Relaxed structures from a DFT study of Ga on Si's site in Si (Fd-3m)

They can include metastable forms, forms that only their symmetry keeps from distorting, and reference structures, such as a clean host or a free molecule. Many lattices were held, and may come from another functional.

A supercell with the defect (1 Ga and 63 Si atoms, charge -1), relaxed in r2SCAN:
64
Lattice="0 0 10.8796 0 -10.8796 0 10.8796 0 0" pbc="T T T"
Ga 0.681 -10.201 0.679
Si 6.121 -10.2 0.679
Si 3.403 -7.478 0.663
Si 8.838 -7.478 0.696
Si 0.681 -4.761 0.679
Si 6.121 -4.761 0.679
Si 3.403 -2.043 0.696
Si 8.838 -2.043 0.663
Si 4.751 -8.841 2.039
Si 2.037 -6.127 2.039
Si 7.474 -6.114 2.036
Si 4.764 -3.404 2.036
Si 10.201 -3.391 2.039
Si 7.487 -0.677 2.039
Si 10.188 -8.828 2.051
Si 2.05 -0.69 2.051
Si 3.403 -10.217 3.401
Si 8.838 -10.184 3.401
Si 0.664 -7.478 3.401
Si 6.12 -7.483 3.396
Si 3.398 -4.762 3.396
Si 8.843 -4.76 3.396
Si 0.697 -2.043 3.401
Si 6.121 -2.038 3.396
Si 2.037 -8.841 4.753
Si 7.474 -8.843 4.765
Si 4.757 -6.121 4.759
Si 10.203 -6.114 4.765
Si 2.035 -3.404 4.765
Si 7.481 -3.397 4.759
Si 4.764 -0.675 4.765
Si 10.2 -0.677 4.753
Si 0.681 -10.2 6.119
Si 6.121 -10.2 6.119
Si 3.398 -7.483 6.118
Si 8.843 -7.483 6.12
Si 0.681 -4.761 6.119
Si 6.121 -4.761 6.119
Si 3.398 -2.038 6.12
Si 8.843 -2.038 6.118
Si 4.764 -8.843 7.476
Si 10.201 -8.84 7.488
Si 2.035 -6.114 7.476
Si 7.481 -6.121 7.482
Si 4.757 -3.397 7.482
Si 10.203 -3.404 7.476
Si 2.037 -0.677 7.488
Si 7.474 -0.675 7.476
Si 3.403 -10.184 8.837
Si 8.838 -10.217 8.837
Si 0.697 -7.478 8.837
Si 6.121 -7.483 8.842
Si 3.398 -4.76 8.842
Si 8.843 -4.762 8.842
Si 0.664 -2.043 8.837
Si 6.12 -2.038 8.842
Si 2.05 -8.828 10.19
Si 7.487 -8.84 10.202
Si 4.764 -6.114 10.205
Si 10.2 -6.127 10.202
Si 2.037 -3.391 10.202
Si 7.474 -3.404 10.205
Si 4.751 -0.677 10.202
Si 10.188 -0.69 10.19

A supercell with the defect (1 Ga and 215 Si atoms, charge -1), relaxed in r2SCAN:
216
Lattice="0 0 16.3194 0 -16.3194 0 16.3194 0 0" pbc="T T T"
Ga 0.681 -15.641 0.678
Si 6.115 -15.639 0.68
Si 11.565 -15.64 0.679
Si 3.405 -12.915 0.662
Si 8.84 -12.921 0.68
Si 14.277 -12.917 0.696
Si 0.681 -10.205 0.679
Si 6.127 -10.193 0.678
Si 11.554 -10.194 0.681
Si 3.399 -7.48 0.68
Si 8.84 -7.48 0.68
Si 14.281 -7.48 0.68
Si 0.68 -4.755 0.68
Si 6.126 -4.766 0.682
Si 11.553 -4.767 0.678
Si 3.403 -2.043 0.698
Si 8.84 -2.039 0.68
Si 14.275 -2.045 0.662
Si 4.749 -14.281 2.039
Si 10.202 -14.28 2.039
Si 2.039 -11.57 2.038
Si 7.479 -11.56 2.04
Si 12.912 -11.552 2.035
Si 4.759 -8.84 2.04
Si 10.197 -8.837 2.04
Si 15.64 -8.842 2.039
Si 2.039 -6.117 2.04
Si 7.483 -6.123 2.04
Si 12.92 -6.119 2.04
Si 4.767 -3.407 2.036
Si 10.2 -3.399 2.04
Si 15.641 -3.389 2.039
Si 7.477 -0.679 2.04
Si 12.93 -0.679 2.038
Si 15.628 -14.268 2.052
Si 2.052 -0.692 2.054
Si 3.405 -15.657 3.404
Si 8.84 -15.64 3.399
Si 14.277 -15.623 3.403
Si 0.664 -12.917 3.403
Si 6.116 -12.924 3.395
Si 11.562 -12.92 3.4
Si 3.396 -10.204 3.395
Si 8.84 -10.201 3.4
Si 14.28 -10.202 3.4
Si 0.68 -7.48 3.399
Si 6.12 -7.481 3.4
Si 11.561 -7.48 3.4
Si 3.401 -4.759 3.401
Si 8.84 -4.76 3.4
Si 14.284 -4.756 3.395
Si 0.698 -2.045 3.404
Si 6.119 -2.041 3.401
Si 11.564 -2.036 3.395
Si 2.039 -14.281 4.749
Si 15.641 -0.679 4.749
Si 7.479 -14.279 4.759
Si 12.912 -14.285 4.767
Si 4.758 -11.561 4.758
Si 10.2 -11.56 4.759
Si 15.645 -11.552 4.767
Si 2.04 -8.841 4.759
Si 7.479 -8.84 4.76
Si 12.92 -8.84 4.759
Si 4.759 -6.12 4.76
Si 10.2 -6.119 4.76
Si 15.639 -6.119 4.759
Si 2.035 -3.408 4.769
Si 7.48 -3.399 4.76
Si 12.921 -3.398 4.758
Si 4.768 -0.675 4.769
Si 10.201 -0.68 4.76
Si 0.681 -15.64 6.114
Si 6.127 -15.641 6.126
Si 11.554 -15.638 6.125
Si 3.396 -12.924 6.115
Si 8.84 -12.92 6.119
Si 14.28 -12.92 6.117
Si 0.679 -10.194 6.125
Si 6.119 -10.201 6.118
Si 11.561 -10.201 6.119
Si 3.4 -7.481 6.119
Si 8.84 -7.48 6.119
Si 14.28 -7.48 6.119
Si 0.681 -4.767 6.126
Si 6.12 -4.76 6.119
Si 11.561 -4.759 6.118
Si 3.401 -2.041 6.119
Si 8.841 -2.04 6.119
Si 14.284 -2.036 6.115
Si 4.759 -14.279 7.479
Si 10.197 -14.279 7.483
Si 15.64 -14.28 7.477
Si 2.04 -11.56 7.479
Si 7.479 -11.56 7.479
Si 12.92 -11.56 7.479
Si 4.76 -8.84 7.479
Si 10.2 -8.84 7.479
Si 15.639 -8.837 7.483
Si 2.04 -6.123 7.484
Si 7.479 -6.119 7.48
Si 12.92 -6.119 7.479
Si 4.759 -3.399 7.481
Si 10.2 -3.4 7.479
Si 15.639 -3.399 7.479
Si 2.039 -0.679 7.478
Si 7.483 -0.68 7.484
Si 12.92 -0.68 7.479
Si 3.399 -15.639 8.84
Si 8.84 -15.639 8.839
Si 14.281 -15.64 8.839
Si 0.68 -12.921 8.839
Si 6.12 -12.92 8.839
Si 11.561 -12.92 8.839
Si 3.4 -10.2 8.839
Si 8.84 -10.2 8.839
Si 14.28 -10.201 8.839
Si 0.68 -7.48 8.839
Si 6.119 -7.48 8.84
Si 11.56 -7.48 8.839
Si 3.4 -4.759 8.841
Si 8.84 -4.759 8.84
Si 14.28 -4.76 8.839
Si 0.68 -2.039 8.84
Si 6.119 -2.04 8.841
Si 11.56 -2.04 8.839
Si 2.039 -14.28 10.202
Si 7.483 -14.279 10.197
Si 12.92 -14.279 10.2
Si 4.759 -11.56 10.2
Si 10.2 -11.56 10.2
Si 15.639 -11.56 10.2
Si 2.04 -8.836 10.197
Si 7.479 -8.84 10.2
Si 12.92 -8.84 10.2
Si 4.759 -6.118 10.201
Si 10.2 -6.119 10.2
Si 15.639 -6.123 10.197
Si 2.04 -3.399 10.202
Si 7.478 -3.399 10.201
Si 12.92 -3.399 10.2
Si 4.759 -0.68 10.202
Si 10.196 -0.68 10.197
Si 15.64 -0.679 10.202
Si 0.68 -15.639 11.565
Si 6.126 -15.637 11.553
Si 11.553 -15.641 11.552
Si 3.401 -12.919 11.561
Si 8.84 -12.92 11.56
Si 14.284 -12.924 11.563
Si 0.681 -10.193 11.553
Si 6.12 -10.2 11.56
Si 11.561 -10.201 11.561
Si 3.4 -7.479 11.56
Si 8.84 -7.48 11.56
Si 14.28 -7.481 11.56
Si 0.678 -4.766 11.553
Si 6.118 -4.758 11.562
Si 11.56 -4.76 11.56
Si 3.395 -2.035 11.565
Si 8.839 -2.04 11.56
Si 14.279 -2.041 11.561
Si 4.767 -14.284 12.912
Si 10.2 -14.279 12.92
Si 15.641 -14.281 12.93
Si 2.035 -11.551 12.911
Si 7.48 -11.56 12.92
Si 12.921 -11.561 12.921
Si 4.759 -8.839 12.92
Si 10.2 -8.84 12.92
Si 15.639 -8.84 12.92
Si 2.04 -6.118 12.921
Si 7.478 -6.118 12.92
Si 12.92 -6.12 12.92
Si 4.757 -3.397 12.923
Si 10.199 -3.399 12.92
Si 15.644 -3.407 12.912
Si 2.037 -0.677 12.931
Si 7.478 -0.68 12.921
Si 12.911 -0.675 12.911
Si 14.275 -15.657 14.274
Si 3.403 -15.621 14.276
Si 8.84 -15.639 14.28
Si 0.698 -12.915 14.275
Si 6.119 -12.919 14.278
Si 11.564 -12.924 14.283
Si 3.401 -10.201 14.278
Si 8.841 -10.2 14.279
Si 14.284 -10.204 14.283
Si 0.68 -7.48 14.28
Si 6.119 -7.479 14.28
Si 11.56 -7.481 14.279
Si 3.395 -4.755 14.284
Si 8.839 -4.759 14.28
Si 14.279 -4.759 14.278
Si 0.662 -2.043 14.276
Si 6.115 -2.035 14.284
Si 11.561 -2.041 14.278
Si 2.052 -14.265 15.628
Si 7.477 -14.28 15.64
Si 12.93 -14.281 15.641
Si 4.768 -11.551 15.644
Si 10.201 -11.56 15.639
Si 15.641 -11.57 15.641
Si 2.039 -8.841 15.64
Si 7.483 -8.836 15.639
Si 12.92 -8.841 15.639
Si 4.759 -6.118 15.64
Si 10.196 -6.123 15.639
Si 15.64 -6.117 15.64
Si 2.037 -3.388 15.642
Si 7.478 -3.399 15.64
Si 12.911 -3.408 15.644
Si 4.748 -0.677 15.642
Si 10.201 -0.679 15.64
Si 15.625 -0.692 15.628

A supercell with the defect (1 Ga and 63 Si atoms, charge -1), relaxed in HSE06 with r2SCAN's correction to the forces for the k-mesh:
64
Lattice="0 0 10.8634 0 -10.8634 0 10.8634 0 0" pbc="T T T"
Ga 0.68 -10.186 0.678
Si 6.112 -10.185 0.678
Si 3.399 -7.466 0.661
Si 8.824 -7.466 0.695
Si 0.68 -4.754 0.678
Si 6.112 -4.754 0.678
Si 3.4 -2.042 0.694
Si 8.824 -2.041 0.661
Si 4.744 -8.827 2.036
Si 2.034 -6.118 2.036
Si 7.462 -6.104 2.034
Si 4.757 -3.399 2.034
Si 10.185 -3.386 2.036
Si 7.476 -0.676 2.036
Si 10.169 -8.811 2.052
Si 2.05 -0.692 2.052
Si 3.399 -10.202 3.397
Si 8.824 -10.169 3.398
Si 0.663 -7.466 3.398
Si 6.11 -7.472 3.391
Si 3.393 -4.755 3.391
Si 8.83 -4.753 3.391
Si 0.697 -2.041 3.397
Si 6.113 -2.035 3.391
Si 2.034 -8.827 4.746
Si 10.185 -0.676 4.746
Si 7.462 -8.829 4.759
Si 4.75 -6.112 4.752
Si 10.187 -6.104 4.76
Si 2.032 -3.399 4.759
Si 7.469 -3.392 4.752
Si 4.757 -0.674 4.759
Si 0.68 -10.185 6.11
Si 6.112 -10.186 6.11
Si 3.393 -7.473 6.109
Si 8.83 -7.472 6.111
Si 0.68 -4.754 6.11
Si 6.112 -4.754 6.11
Si 3.393 -2.035 6.11
Si 8.83 -2.035 6.109
Si 4.757 -8.83 7.464
Si 10.185 -8.827 7.478
Si 2.032 -6.104 7.464
Si 7.469 -6.111 7.472
Si 4.75 -3.392 7.471
Si 10.188 -3.399 7.464
Si 2.034 -0.676 7.477
Si 7.462 -0.674 7.464
Si 3.4 -10.169 8.822
Si 8.824 -10.202 8.822
Si 0.697 -7.466 8.822
Si 6.113 -7.472 8.828
Si 3.393 -4.753 8.828
Si 8.83 -4.755 8.828
Si 0.664 -2.042 8.822
Si 6.111 -2.035 8.828
Si 2.05 -8.812 10.171
Si 7.476 -8.827 10.187
Si 4.757 -6.104 10.19
Si 10.185 -6.118 10.187
Si 2.034 -3.386 10.187
Si 7.462 -3.399 10.19
Si 4.744 -0.676 10.187
Si 10.17 -0.692 10.171

A supercell with the defect (1 Ga and 63 Si atoms, charge -1), relaxed in PBEsol with r2SCAN's correction to the forces for the k-mesh:
64
Lattice="0 0 10.8716 0 -10.8716 0 10.8716 0 0" pbc="T T T"
Ga 0.681 -10.194 0.678
Si 6.116 -10.193 0.679
Si 3.4 -7.473 0.662
Si 8.832 -7.473 0.696
Si 0.68 -4.757 0.679
Si 6.116 -4.757 0.679
Si 3.4 -2.041 0.696
Si 8.832 -2.041 0.662
Si 4.747 -8.834 2.038
Si 10.183 -8.824 2.047
Si 2.036 -6.123 2.038
Si 7.469 -6.11 2.035
Si 4.76 -3.401 2.035
Si 10.193 -3.388 2.038
Si 2.046 -0.687 2.048
Si 7.482 -0.677 2.038
Si 3.4 -10.21 3.399
Si 8.832 -10.176 3.398
Si 0.663 -7.473 3.398
Si 6.115 -7.478 3.393
Si 3.395 -4.758 3.393
Si 8.837 -4.756 3.394
Si 0.697 -2.041 3.399
Si 6.117 -2.036 3.394
Si 2.036 -8.834 4.749
Si 10.193 -0.677 4.749
Si 7.469 -8.837 4.762
Si 4.753 -6.116 4.755
Si 10.196 -6.11 4.762
Si 2.033 -3.401 4.762
Si 7.475 -3.395 4.755
Si 4.76 -0.674 4.762
Si 0.68 -10.193 6.114
Si 6.116 -10.193 6.114
Si 3.395 -7.478 6.113
Si 8.837 -7.478 6.115
Si 0.68 -4.757 6.114
Si 6.116 -4.757 6.114
Si 3.395 -2.036 6.116
Si 8.837 -2.036 6.113
Si 4.76 -8.837 7.47
Si 10.193 -8.834 7.484
Si 2.033 -6.109 7.47
Si 7.475 -6.116 7.477
Si 4.753 -3.394 7.477
Si 10.196 -3.402 7.47
Si 2.036 -0.677 7.484
Si 7.468 -0.674 7.47
Si 3.4 -10.176 8.83
Si 8.832 -10.21 8.83
Si 0.697 -7.473 8.83
Si 6.117 -7.478 8.835
Si 3.395 -4.756 8.835
Si 8.837 -4.758 8.835
Si 0.663 -2.041 8.83
Si 6.115 -2.036 8.835
Si 2.046 -8.824 10.185
Si 7.482 -8.834 10.195
Si 4.76 -6.109 10.197
Si 10.193 -6.123 10.195
Si 2.036 -3.388 10.195
Si 7.468 -3.401 10.197
Si 4.747 -0.677 10.195
Si 10.183 -0.687 10.184
